Relaxed structures: LaCu2BiO2Se2

In LaCu2BiO2Se2, one Bi atom in 4 was replaced by Cd, In or Sb. All runs used one cell of 32 atoms, in which the atoms and the lattice relaxed.

LaCu2BiO2Se2 (P4mm), relaxed in r2SCAN:
{"group": "P4mm", "cell": {"a": 3.994, "c": 8.897}, "sites": [["Bi", "1b", 0.5, 0.5, 0.7226], ["Cu", "2c", 0, 0.5, 0.3541], ["La", "1a", 0, 0, 0.0023], ["O", "2c", 0, 0.5, 0.8525], ["Se", "1a", 0, 0, 0.5183], ["Se", "1b", 0.5, 0.5, 0.1801]]}

Cd substituting for Bi in LaCu2BiO2Se2 (P4mm), 1 in 4, relaxed in r2SCAN:
{"group": "I4mm", "cell": {"a": 8.002, "c": 17.87}, "sites": [["Bi", "2a", 0, 0, 0.8887], ["Bi", "4b", 0, 0.5, 0.3866], ["Cd", "2a", 0, 0, 0.3826], ["Cu", "8d", 0, 0.25, 0.575], ["Cu", "8d", 0, 0.252, 0.0709], ["La", "8c", 0.2489, 0.2489, 0.2517], ["O", "8d", 0, 0.2461, 0.8252], ["O", "8d", 0, 0.2603, 0.3217], ["Se", "2a", 0, 0, 0.1564], ["Se", "2a", 0, 0, 0.6601], ["Se", "4b", 0, 0.5, 0.1585], ["Se", "8c", 0.2456, 0.2456, 0.4927]]}

Cd substituting for Bi in LaCu2BiO2Se2 (P4mm), 1 in 4, relaxed in PBEsol:
{"group": "I4mm", "cell": {"a": 7.938, "c": 17.517}, "sites": [["Bi", "2a", 0, 0, 0.891], ["Bi", "4b", 0, 0.5, 0.3885], ["Cd", "2a", 0, 0, 0.3838], ["Cu", "8d", 0, 0.25, 0.5759], ["Cu", "8d", 0, 0.2522, 0.0714], ["La", "8c", 0.2489, 0.2489, 0.2506], ["O", "8d", 0, 0.2464, 0.8248], ["O", "8d", 0, 0.2593, 0.3213], ["Se", "2a", 0, 0, 0.1561], ["Se", "2a", 0, 0, 0.6606], ["Se", "4b", 0, 0.5, 0.1588], ["Se", "8c", 0.2451, 0.2451, 0.4913]]}

In substituting for Bi in LaCu2BiO2Se2 (P4mm), 1 in 4, relaxed in r2SCAN:
{"group": "I4mm", "cell": {"a": 7.962, "c": 17.786}, "sites": [["Bi", "2a", 0, 0, 0.8897], ["Bi", "4b", 0, 0.5, 0.3892], ["Cu", "8d", 0, 0.2537, 0.5768], ["Cu", "8d", 0, 0.2547, 0.0686], ["In", "2a", 0, 0, 0.3816], ["La", "8c", 0.2492, 0.2492, 0.2502], ["O", "8d", 0, 0.2493, 0.825], ["O", "8d", 0, 0.2499, 0.3243], ["Se", "2a", 0, 0, 0.1542], ["Se", "2a", 0, 0, 0.6614], ["Se", "4b", 0, 0.5, 0.1613], ["Se", "8c", 0.2422, 0.2422, 0.4899]]}

In substituting for Bi in LaCu2BiO2Se2 (P4mm), 1 in 4, relaxed in PBEsol:
{"group": "I4mm", "cell": {"a": 7.904, "c": 17.456}, "sites": [["Bi", "2a", 0, 0, 0.8919], ["Bi", "4b", 0, 0.5, 0.3909], ["Cu", "8d", 0, 0.2528, 0.5774], ["Cu", "8d", 0, 0.2548, 0.0696], ["In", "2a", 0, 0, 0.3833], ["La", "8c", 0.2494, 0.2494, 0.2492], ["O", "8d", 0, 0.2491, 0.8245], ["O", "8d", 0, 0.2503, 0.3234], ["Se", "2a", 0, 0, 0.1539], ["Se", "2a", 0, 0, 0.6616], ["Se", "4b", 0, 0.5, 0.1613], ["Se", "8c", 0.242, 0.242, 0.4889]]}

Sb substituting for Bi in LaCu2BiO2Se2 (P4mm), 1 in 4, relaxed in r2SCAN:
{"group": "I4mm", "cell": {"a": 7.957, "c": 17.83}, "sites": [["Bi", "2a", 0, 0, 0.89], ["Bi", "4b", 0, 0.5, 0.3908], ["Cu", "8d", 0, 0.2452, 0.0731], ["Cu", "8d", 0, 0.2494, 0.5723], ["La", "8c", 0.2498, 0.2498, 0.7485], ["O", "8d", 0, 0.2415, 0.3247], ["O", "8d", 0, 0.2528, 0.8239], ["Sb", "2a", 0, 0, 0.3797], ["Se", "2a", 0, 0, 0.1627], ["Se", "2a", 0, 0, 0.6598], ["Se", "4b", 0, 0.5, 0.1598], ["Se", "8c", 0.2486, 0.2486, 0.9909]]}

Sb substituting for Bi in LaCu2BiO2Se2 (P4mm), 1 in 4, relaxed in PBEsol:
{"group": "I4mm", "cell": {"a": 7.901, "c": 17.465}, "sites": [["Bi", "2a", 0, 0, 0.8919], ["Bi", "4b", 0, 0.5, 0.3927], ["Cu", "8d", 0, 0.2461, 0.0733], ["Cu", "8d", 0, 0.25, 0.5735], ["La", "8c", 0.2498, 0.2498, 0.7476], ["O", "8d", 0, 0.2424, 0.3243], ["O", "8d", 0, 0.2525, 0.8233], ["Sb", "2a", 0, 0, 0.3821], ["Se", "2a", 0, 0, 0.1623], ["Se", "2a", 0, 0, 0.6599], ["Se", "4b", 0, 0.5, 0.1597], ["Se", "8c", 0.2496, 0.2496, 0.9895]]}
